Relaxed structures: SrPdZnGe2

In SrPdZnGe2, one Pd atom in 5 was replaced by In or Pt. All runs used one cell of 25 atoms, in which the atoms and the lattice relaxed.

SrPdZnGe2 (I-4m2), relaxed in r2SCAN+rVV10:
{"group": "I-4m2", "cell": {"a": 4.29, "c": 10.581}, "sites": [["Ge", "4e", 0, 0, 0.3799], ["Pd", "2d", 0, 0.5, 0.75], ["Sr", "2a", 0, 0, 0], ["Zn", "2c", 0, 0.5, 0.25]]}

In substituting for Pd in SrPdZnGe2 (I-4m2), 1 in 5, relaxed in r2SCAN:
{"group": "I-4", "cell": {"a": 9.686, "c": 10.799}, "sites": [["Ge", "4e", 0, 0, 0.1161], ["Ge", "8g", 0.1014, 0.6982, 0.3759], ["Ge", "8g", 0.1066, 0.7096, 0.6135], ["In", "2d", 0, 0.5, 0.75], ["Pd", "8g", 0.0966, 0.1958, 0.2481], ["Sr", "2b", 0, 0, 0.5], ["Sr", "8g", 0.0993, 0.7003, 0.0039], ["Zn", "2c", 0, 0.5, 0.25], ["Zn", "8g", 0.0987, 0.192, 0.7495]]}

In substituting for Pd in SrPdZnGe2 (I-4m2), 1 in 5, relaxed in PBEsol:
{"group": "I-4", "cell": {"a": 9.596, "c": 10.736}, "sites": [["Ge", "4e", 0, 0, 0.1164], ["Ge", "8g", 0.1012, 0.6987, 0.3753], ["Ge", "8g", 0.1073, 0.7103, 0.6128], ["In", "2d", 0, 0.5, 0.75], ["Pd", "8g", 0.0973, 0.1959, 0.2481], ["Sr", "2b", 0, 0, 0.5], ["Sr", "8g", 0.0988, 0.7, 0.0037], ["Zn", "2c", 0, 0.5, 0.25], ["Zn", "8g", 0.0981, 0.1932, 0.7497]]}

In substituting for Pd in SrPdZnGe2 (I-4m2), 1 in 5, relaxed in r2SCAN+rVV10:
{"group": "I-4", "cell": {"a": 9.632, "c": 10.765}, "sites": [["Ge", "4e", 0, 0, 0.1159], ["Ge", "8g", 0.1013, 0.698, 0.3765], ["Ge", "8g", 0.1066, 0.7097, 0.6135], ["In", "2d", 0, 0.5, 0.75], ["Pd", "8g", 0.0965, 0.1962, 0.2481], ["Sr", "2b", 0, 0, 0.5], ["Sr", "8g", 0.0993, 0.7002, 0.0036], ["Zn", "2c", 0, 0.5, 0.25], ["Zn", "8g", 0.0991, 0.192, 0.7495]]}

Pt substituting for Pd in SrPdZnGe2 (I-4m2), 1 in 5, relaxed in r2SCAN:
{"group": "I-4", "cell": {"a": 9.649, "c": 10.61}, "sites": [["Ge", "4e", 0, 0, 0.1205], ["Ge", "8g", 0.0986, 0.6993, 0.38], ["Ge", "8g", 0.0988, 0.6981, 0.6219], ["Pd", "8g", 0.1022, 0.2, 0.2498], ["Pt", "2d", 0, 0.5, 0.75], ["Sr", "2b", 0, 0, 0.5], ["Sr", "8g", 0.1001, 0.7006, 0.0001], ["Zn", "2c", 0, 0.5, 0.25], ["Zn", "8g", 0.1017, 0.1971, 0.7494]]}

Pt substituting for Pd in SrPdZnGe2 (I-4m2), 1 in 5, relaxed in PBEsol:
{"group": "I-4", "cell": {"a": 9.562, "c": 10.546}, "sites": [["Ge", "4e", 0, 0, 0.1205], ["Ge", "8g", 0.0989, 0.6994, 0.3798], ["Ge", "8g", 0.0993, 0.6989, 0.6214], ["Pd", "8g", 0.1016, 0.2, 0.2498], ["Pt", "2d", 0, 0.5, 0.75], ["Sr", "2b", 0, 0, 0.5], ["Sr", "8g", 0.1, 0.7004, 0], ["Zn", "2c", 0, 0.5, 0.25], ["Zn", "8g", 0.1013, 0.1977, 0.7495]]}

Pt substituting for Pd in SrPdZnGe2 (I-4m2), 1 in 5, relaxed in r2SCAN+rVV10:
{"group": "I-4", "cell": {"a": 9.594, "c": 10.58}, "sites": [["Ge", "4e", 0, 0, 0.1201], ["Ge", "8g", 0.0987, 0.6995, 0.38], ["Ge", "8g", 0.099, 0.6982, 0.621], ["Pd", "8g", 0.1024, 0.1997, 0.2498], ["Pt", "2d", 0, 0.5, 0.75], ["Sr", "2b", 0, 0, 0.5], ["Sr", "8g", 0.1001, 0.7006, 0.0004], ["Zn", "2c", 0, 0.5, 0.25], ["Zn", "8g", 0.1013, 0.1977, 0.7495]]}
